Relaxed structures: Mn3Sn

In Mn3Sn, every Mn atom was replaced by Sc, Zr or Hf. Each began in the structure of Mn3Sn, and the atoms and the lattice relaxed within its symmetry.

Mn3Sn (P63/mmc), spin-polarized, relaxed in LDA (VASP):
{"group": "P6_3/mmc", "cell": {"a": 5.334, "c": 4.166}, "sites": [["Mn", "6h", 0.1477, 0.2954, 0.75], ["Sn", "2c", "1/3", "2/3", 0.25]]}

Mn3Sn (P63/mmc), spin-polarized, relaxed in HSEsol (our DFT code):
{"group": "P6_3/mmc", "cell": {"a": 5.92, "c": 4.652}, "sites": [["Mn", "6h", 0.1623, 0.3245, 0.75], ["Sn", "2c", "1/3", "2/3", 0.25]]}

Sc3Sn (P63/mmc), relaxed in LDA (VASP):
{"group": "P6_3/mmc", "cell": {"a": 6.261, "c": 5.01}, "sites": [["Sc", "6h", 0.169, 0.3379, 0.75], ["Sn", "2c", "1/3", "2/3", 0.25]]}

Sc3Sn (P63/mmc), relaxed in HSEsol (our DFT code):
{"group": "P6_3/mmc", "cell": {"a": 6.372, "c": 5.051}, "sites": [["Sc", "6h", 0.1688, 0.3375, 0.75], ["Sn", "2c", "1/3", "2/3", 0.25]]}

Zr3Sn (P63/mmc), unstable to distortion according to a learned potential, relaxed in LDA (VASP):
{"group": "P6_3/mmc", "cell": {"a": 6.172, "c": 5.11}, "sites": [["Sn", "2c", "1/3", "2/3", 0.25], ["Zr", "6h", 0.1675, 0.335, 0.75]]}

Zr3Sn (P63/mmc), unstable to distortion according to a learned potential, relaxed in HSEsol (our DFT code):
{"group": "P6_3/mmc", "cell": {"a": 6.256, "c": 5.101}, "sites": [["Sn", "2c", "1/3", "2/3", 0.25], ["Zr", "6h", 0.1685, 0.337, 0.75]]}

Hf3Sn (P63/mmc), unstable to distortion according to a learned potential, relaxed in LDA (VASP):
{"group": "P6_3/mmc", "cell": {"a": 6.129, "c": 5.012}, "sites": [["Hf", "6h", 0.1655, 0.3311, 0.75], ["Sn", "2c", "1/3", "2/3", 0.25]]}

Hf3Sn (P63/mmc), unstable to distortion according to a learned potential, relaxed in HSEsol (our DFT code):
{"group": "P6_3/mmc", "cell": {"a": 6.212, "c": 5.036}, "sites": [["Hf", "6h", 0.1671, 0.3343, 0.75], ["Sn", "2c", "1/3", "2/3", 0.25]]}
